Relaxed structures: BaSeO4

Films of BaSeO4 with (100) faces were cut to different thicknesses. Each has the bulk's composition, and bare surfaces. The in-plane lattice was held at the bulk's, and all atoms relaxed.

BaSeO4 (Pnma), relaxed in PBE (Quantum ESPRESSO):
{"group": "Pnma", "cell": {"a": 9.161, "b": 5.815, "c": 7.496}, "sites": [["Ba", "4c", 0.1832, 0.25, 0.1578], ["O", "4c", 0.1027, 0.75, 0.4068], ["O", "4c", 0.1972, 0.25, 0.5353], ["O", "8d", 0.0796, 0.017, 0.8144], ["Se", "4c", 0.0621, 0.25, 0.684]]}

The (100) surface of BaSeO4 (Pnma), 4.6 Å film, relaxed in PBE (Quantum ESPRESSO):
12
Lattice="7.4962 0 0 0 5.8156 0 0 0 16.6142" pbc="T T F"
O 0.408 4.362 6.234
O 2.735 3.027 7.043
O 2.735 5.697 7.043
Se 1.73 4.362 7.229
Ba 5.39 4.362 7.43
O 6.304 1.454 7.786
O 1.192 4.362 8.828
Ba 2.107 1.454 9.184
Se 5.766 1.454 9.385
O 4.761 0.119 9.571
O 4.761 2.789 9.571
O 7.088 1.454 10.38

The (100) surface of BaSeO4 (Pnma), 9.2 Å film, relaxed in PBE (Quantum ESPRESSO):
24
Lattice="7.4962 0 0 0 5.8156 0 0 0 21.1948" pbc="T T F"
O 0.117 4.362 6.924
Ba 4.936 4.362 6.925
O 5.828 1.454 6.965
O 2.512 3.036 7.422
O 2.512 5.688 7.422
Se 1.538 4.362 7.78
Se 5.962 1.454 8.626
O 5.136 0.081 9.164
O 5.136 2.827 9.164
O 7.472 1.454 9.27
O 1.256 4.362 9.428
Ba 2.574 1.454 9.842
Ba 6.322 4.362 11.353
O 5.004 1.454 11.767
O 3.724 4.362 11.925
O 1.388 2.989 12.031
O 1.388 5.734 12.031
Se 2.214 4.362 12.569
Se 5.286 1.454 13.415
O 6.26 0.128 13.772
O 6.26 2.78 13.772
O 2.08 4.362 14.23
Ba 1.188 1.454 14.27
O 3.865 1.454 14.27

The (100) surface of BaSeO4 (Pnma), 13.7 Å film, relaxed in PBE (Quantum ESPRESSO):
36
Lattice="7.4962 0 0 0 5.8156 0 0 0 25.7753" pbc="T T F"
O 5.796 1.454 6.911
O 0.031 4.362 6.88
Ba 4.827 4.362 6.907
O 2.411 3.039 7.467
O 2.411 5.684 7.467
Se 1.421 4.362 7.787
Se 5.924 1.454 8.571
O 5.094 0.086 9.112
O 5.094 2.821 9.112
O 7.42 1.454 9.252
O 1.059 4.362 9.42
Ba 2.531 1.454 9.898
Ba 6.35 4.362 11.201
O 3.595 4.362 11.376
O 4.801 1.454 11.759
O 1.352 2.997 12.112
O 1.352 5.726 12.112
Se 2.298 4.362 12.406
Se 5.199 1.454 13.37
O 6.144 0.089 13.663
O 6.144 2.818 13.663
O 2.695 4.362 14.017
O 3.901 1.454 14.4
Ba 1.146 1.454 14.575
Ba 4.965 4.362 15.877
O 6.437 1.454 16.356
O 0.077 4.362 16.523
O 2.402 2.994 16.664
O 2.402 5.729 16.664
Se 1.572 4.362 17.205
Se 6.075 1.454 17.989
O 5.085 0.132 18.308
O 5.085 2.776 18.308
Ba 2.669 1.454 18.869
O 7.465 1.454 18.895
O 1.7 4.362 18.865
